Relaxed structures: SrCuP

In SrCuP, one P atom in 8 was replaced by Ge, Sn or Te. All runs used one cell of 24 atoms, in which the atoms and the lattice relaxed.

SrCuP (P63/mmc), relaxed in r2SCAN+D3(BJ)-ATM:
{"group": "P6_3/mmc", "cell": {"a": 4.085, "c": 8.46}, "sites": [["Cu", "2c", "1/3", "2/3", 0.25], ["P", "2d", "1/3", "2/3", 0.75], ["Sr", "2a", 0, 0, 0]]}

Ge substituting for P in SrCuP (P63/mmc), 1 in 8, relaxed in r2SCAN:
{"group": "P-6m2", "cell": {"a": 8.217, "c": 8.622}, "sites": [["Cu", "1a", 0, 0, 0], ["Cu", "1d", "1/3", "2/3", 0.5], ["Cu", "3j", 0.5004, 0.0008, 0], ["Cu", "3k", 0.3407, 0.1704, 0.5], ["Ge", "1b", 0, 0, 0.5], ["P", "1c", "1/3", "2/3", 0], ["P", "3j", 0.3342, 0.1671, 0], ["P", "3k", 0.0002, 0.5001, 0.5], ["Sr", "2i", "2/3", "1/3", 0.2482], ["Sr", "6n", 0.1669, 0.3337, 0.2473]]}

Ge substituting for P in SrCuP (P63/mmc), 1 in 8, relaxed in PBEsol:
{"group": "P-6m2", "cell": {"a": 8.136, "c": 8.531}, "sites": [["Cu", "1a", 0, 0, 0], ["Cu", "1d", "1/3", "2/3", 0.5], ["Cu", "3j", 0.5004, 0.0009, 0], ["Cu", "3k", 0.3416, 0.1708, 0.5], ["Ge", "1b", 0, 0, 0.5], ["P", "1c", "1/3", "2/3", 0], ["P", "3j", 0.3341, 0.1671, 0], ["P", "3k", 0.0005, 0.5002, 0.5], ["Sr", "2i", "2/3", "1/3", 0.2483], ["Sr", "6n", 0.167, 0.334, 0.2472]]}

Ge substituting for P in SrCuP (P63/mmc), 1 in 8, relaxed in r2SCAN+D3(BJ)-ATM:
{"group": "P-6m2", "cell": {"a": 8.185, "c": 8.559}, "sites": [["Cu", "1a", 0, 0, 0], ["Cu", "1d", "1/3", "2/3", 0.5], ["Cu", "3j", 0.5004, 0.0008, 0], ["Cu", "3k", 0.3407, 0.1704, 0.5], ["Ge", "1b", 0, 0, 0.5], ["P", "1c", "1/3", "2/3", 0], ["P", "3j", 0.3342, 0.1671, 0], ["P", "3k", 0.0002, 0.5001, 0.5], ["Sr", "2i", "2/3", "1/3", 0.2481], ["Sr", "6n", 0.1669, 0.3338, 0.2473]]}

Sn substituting for P in SrCuP (P63/mmc), 1 in 8, relaxed in PBEsol:
{"group": "P-6m2", "cell": {"a": 8.202, "c": 8.572}, "sites": [["Cu", "1a", 0, 0, 0], ["Cu", "1d", "1/3", "2/3", 0.5], ["Cu", "3j", 0.5012, 0.0023, 0], ["Cu", "3k", 0.3566, 0.1783, 0.5], ["P", "1c", "1/3", "2/3", 0], ["P", "3j", 0.334, 0.167, 0], ["P", "3k", 0.0019, 0.501, 0.5], ["Sn", "1b", 0, 0, 0.5], ["Sr", "2i", "2/3", "1/3", 0.2456], ["Sr", "6n", 0.1691, 0.3382, 0.2435]]}

Sn substituting for P in SrCuP (P63/mmc), 1 in 8, relaxed in r2SCAN+D3(BJ)-ATM:
{"group": "P-6m2", "cell": {"a": 8.25, "c": 8.607}, "sites": [["Cu", "1a", 0, 0, 0], ["Cu", "1d", "1/3", "2/3", 0.5], ["Cu", "3j", 0.5012, 0.0025, 0], ["Cu", "3k", 0.3556, 0.1778, 0.5], ["P", "1c", "1/3", "2/3", 0], ["P", "3j", 0.3341, 0.1671, 0], ["P", "3k", 0.0014, 0.5007, 0.5], ["Sn", "1b", 0, 0, 0.5], ["Sr", "2i", "2/3", "1/3", 0.2455], ["Sr", "6n", 0.169, 0.338, 0.2435]]}

Te substituting for P in SrCuP (P63/mmc), 1 in 8, relaxed in r2SCAN:
{"group": "P-6m2", "cell": {"a": 8.258, "c": 8.697}, "sites": [["Cu", "1a", 0, 0, 0], ["Cu", "1d", "1/3", "2/3", 0.5], ["Cu", "3j", 0.5008, 0.0016, 0], ["Cu", "3k", 0.367, 0.1835, 0.5], ["P", "1c", "1/3", "2/3", 0], ["P", "3j", 0.3317, 0.1659, 0], ["P", "3k", 0.0038, 0.5019, 0.5], ["Sr", "2i", "2/3", "1/3", 0.2413], ["Sr", "6n", 0.1706, 0.3413, 0.2429], ["Te", "1b", 0, 0, 0.5]]}

Te substituting for P in SrCuP (P63/mmc), 1 in 8, relaxed in PBEsol:
{"group": "P-6m2", "cell": {"a": 8.176, "c": 8.596}, "sites": [["Cu", "1a", 0, 0, 0], ["Cu", "1d", "1/3", "2/3", 0.5], ["Cu", "3j", 0.5007, 0.0014, 0], ["Cu", "3k", 0.365, 0.1825, 0.5], ["P", "1c", "1/3", "2/3", 0], ["P", "3j", 0.3317, 0.1658, 0], ["P", "3k", 0.004, 0.502, 0.5], ["Sr", "2i", "2/3", "1/3", 0.2418], ["Sr", "6n", 0.1706, 0.3412, 0.243], ["Te", "1b", 0, 0, 0.5]]}

Te substituting for P in SrCuP (P63/mmc), 1 in 8, relaxed in r2SCAN+D3(BJ)-ATM:
{"group": "P-6m2", "cell": {"a": 8.223, "c": 8.634}, "sites": [["Cu", "1a", 0, 0, 0], ["Cu", "1d", "1/3", "2/3", 0.5], ["Cu", "3j", 0.5008, 0.0016, 0], ["Cu", "3k", 0.3661, 0.1831, 0.5], ["P", "1c", "1/3", "2/3", 0], ["P", "3j", 0.3317, 0.1658, 0], ["P", "3k", 0.0038, 0.5019, 0.5], ["Sr", "2i", "2/3", "1/3", 0.2416], ["Sr", "6n", 0.1706, 0.3413, 0.2429], ["Te", "1b", 0, 0, 0.5]]}
